Trigonal In4S3 from first principles

This crystal was built from Bi4Te3 (R-3m) by replacing Bi by In, then replacing Te by S.

Method
The geometry is from r2SCAN (our DFT code, 500 eV cutoff) under symmetry constraints. Values from the hybrid HSE06 (our DFT code) and PBEsol (our DFT code) follow a separate relaxation.

Computing times, on virtual CPUs of a shared AMD EPYC server
Method | k-points | One run
r2SCAN (our DFT code) | 10×10×10 | 78 s on 1 CPU
r2SCAN (VASP) | 10×10×10 | not given
PBEsol (our DFT code) | 10×10×10 | 64 s on 1 CPU
HSE06 (our DFT code) | 8×8×8 | 65 s on 8 CPUs
One run is the wall time to compute the 7-atom cell from scratch, at fixed geometry with those k-points, plus any analysis of its bands, orbitals and charges, which differs between methods.

A machine-learned potential finds that this structure, once disturbed, distorts and gains at least 18 meV per atom. The formation energy's elemental references include the S8 molecule. HSE06 tends to make a metal's bands too wide and its moments too large, so a GGA is often nearer to measurement. The density of states is a broadened average over interpolated bands, and can be 20% or more from the value at the Fermi level itself.

Properties
Property | Method and value
Formation energy (eV/atom) | r2SCAN gives −0.501, HSE06 gives −0.387, PBEsol gives −0.404
Volume per atom (Å³) | r2SCAN gives 23.80, HSE06 gives 24.20, PBEsol gives 23.00
Bulk modulus (GPa) | PBEsol gives 49
Density of states at E_F (states/eV per atom) | r2SCAN gives 0.36, HSE06 gives 0.26, PBEsol gives 0.40
Shear modulus (GPa) | PBEsol gives 18
Debye temperature from elasticity (K) | PBEsol gives 211

It has no band gap in r2SCAN, and the states at the Fermi level are mainly In s and S p. It has none in HSE06 either. With 14×14×14 k-points in place of 10×10×10, r2SCAN gives a density of states at E_F of 0.39 states/eV per atom.

Stability
At 0 K, PBEsol finds it unstable, with imaginary vibration at the zone centre (down to 107i cm⁻¹).

Structure
The crystal is trigonal (R-3m). Its primitive cell in extended XYZ format, in Å:
7
Lattice="-1.9842 3.4367 0 1.9842 3.4367 0 -1.9842 -1.1456 -12.2154" pbc="T T T"
S 0 0 0
S -1.984 1.146 -8.665
S 0 4.582 -3.551
In 0 2.291 -7.186
In -1.984 3.437 -5.029
In 0 2.291 -1.647
In -1.984 3.437 -10.568